Relaxed structures: GeSi5

A uniaxial stress strained GeSi5 along [001]. Positive strain is tensile. The atoms and the rest of the lattice relaxed, so that the only stress is the imposed one.

GeSi5 (I-4m2), relaxed in rev-vdW-DF2 (VASP):
{"group": "I-4m2", "cell": {"a": 3.886, "c": 16.465}, "sites": [["Ge", "2a", 0, 0, 0], ["Si", "2d", 0, 0.5, 0.75], ["Si", "4e", 0, 0, 0.3324], ["Si", "4f", 0, 0.5, 0.0856]]}

GeSi5 (I-4m2), -0.8% uniaxial strain along [001], relaxed in r2SCAN (VASP):
{"group": "I-4m2", "cell": {"a": 3.88, "c": 16.277}, "sites": [["Ge", "2a", 0, 0, 0], ["Si", "2d", 0, 0.5, 0.75], ["Si", "4e", 0, 0, 0.3325], ["Si", "4f", 0, 0.5, 0.0855]]}

GeSi5 (I-4m2), -0.8% uniaxial strain along [001], relaxed in PBEsol (Quantum ESPRESSO):
{"group": "I-4m2", "cell": {"a": 3.876, "c": 16.251}, "sites": [["Ge", "2a", 0, 0, 0], ["Si", "2d", 0, 0.5, 0.75], ["Si", "4e", 0, 0, 0.3324], ["Si", "4f", 0, 0.5, 0.0855]]}

GeSi5 (I-4m2), -0.8% uniaxial strain along [001], relaxed in rev-vdW-DF2 (VASP):
{"group": "I-4m2", "cell": {"a": 3.895, "c": 16.333}, "sites": [["Ge", "2a", 0, 0, 0], ["Si", "2d", 0, 0.5, 0.75], ["Si", "4e", 0, 0, 0.3324], ["Si", "4f", 0, 0.5, 0.0856]]}

GeSi5 (I-4m2), -1.6% uniaxial strain along [001], relaxed in r2SCAN (VASP):
{"group": "I-4m2", "cell": {"a": 3.888, "c": 16.146}, "sites": [["Ge", "2a", 0, 0, 0], ["Si", "2d", 0, 0.5, 0.75], ["Si", "4e", 0, 0, 0.3325], ["Si", "4f", 0, 0.5, 0.0855]]}

GeSi5 (I-4m2), -1.6% uniaxial strain along [001], relaxed in PBEsol (Quantum ESPRESSO):
{"group": "I-4m2", "cell": {"a": 3.885, "c": 16.12}, "sites": [["Ge", "2a", 0, 0, 0], ["Si", "2d", 0, 0.5, 0.75], ["Si", "4e", 0, 0, 0.3324], ["Si", "4f", 0, 0.5, 0.0855]]}

GeSi5 (I-4m2), -1.6% uniaxial strain along [001], relaxed in rev-vdW-DF2 (VASP):
{"group": "I-4m2", "cell": {"a": 3.903, "c": 16.202}, "sites": [["Ge", "2a", 0, 0, 0], ["Si", "2d", 0, 0.5, 0.75], ["Si", "4e", 0, 0, 0.3324], ["Si", "4f", 0, 0.5, 0.0857]]}

GeSi5 (I-4m2), -2.4% uniaxial strain along [001], relaxed in r2SCAN (VASP):
{"group": "I-4m2", "cell": {"a": 3.897, "c": 16.014}, "sites": [["Ge", "2a", 0, 0, 0], ["Si", "2d", 0, 0.5, 0.75], ["Si", "4e", 0, 0, 0.3325], ["Si", "4f", 0, 0.5, 0.0855]]}

GeSi5 (I-4m2), -2.4% uniaxial strain along [001], relaxed in PBEsol (Quantum ESPRESSO):
{"group": "I-4m2", "cell": {"a": 3.895, "c": 15.989}, "sites": [["Ge", "2a", 0, 0, 0], ["Si", "2d", 0, 0.5, 0.75], ["Si", "4e", 0, 0, 0.3324], ["Si", "4f", 0, 0.5, 0.0856]]}

GeSi5 (I-4m2), -2.4% uniaxial strain along [001], relaxed in rev-vdW-DF2 (VASP):
{"group": "I-4m2", "cell": {"a": 3.913, "c": 16.07}, "sites": [["Ge", "2a", 0, 0, 0], ["Si", "2d", 0, 0.5, 0.75], ["Si", "4e", 0, 0, 0.3324], ["Si", "4f", 0, 0.5, 0.0857]]}

GeSi5 (I-4m2), -2.4% uniaxial strain along [001], other dimensions held, relaxed in r2SCAN (VASP):
{"group": "I-4m2", "cell": {"a": 3.872, "c": 16.014}, "sites": [["Ge", "2a", 0, 0, 0], ["Si", "2d", 0, 0.5, 0.75], ["Si", "4e", 0, 0, 0.3325], ["Si", "4f", 0, 0.5, 0.0855]]}

GeSi5 (I-4m2), -2.4% uniaxial strain along [001], other dimensions held, relaxed in PBEsol (Quantum ESPRESSO):
{"group": "I-4m2", "cell": {"a": 3.867, "c": 15.989}, "sites": [["Ge", "2a", 0, 0, 0], ["Si", "2d", 0, 0.5, 0.75], ["Si", "4e", 0, 0, 0.3324], ["Si", "4f", 0, 0.5, 0.0855]]}

GeSi5 (I-4m2), -2.4% uniaxial strain along [001], other dimensions held, relaxed in rev-vdW-DF2 (VASP):
{"group": "I-4m2", "cell": {"a": 3.886, "c": 16.07}, "sites": [["Ge", "2a", 0, 0, 0], ["Si", "2d", 0, 0.5, 0.75], ["Si", "4e", 0, 0, 0.3324], ["Si", "4f", 0, 0.5, 0.0856]]}
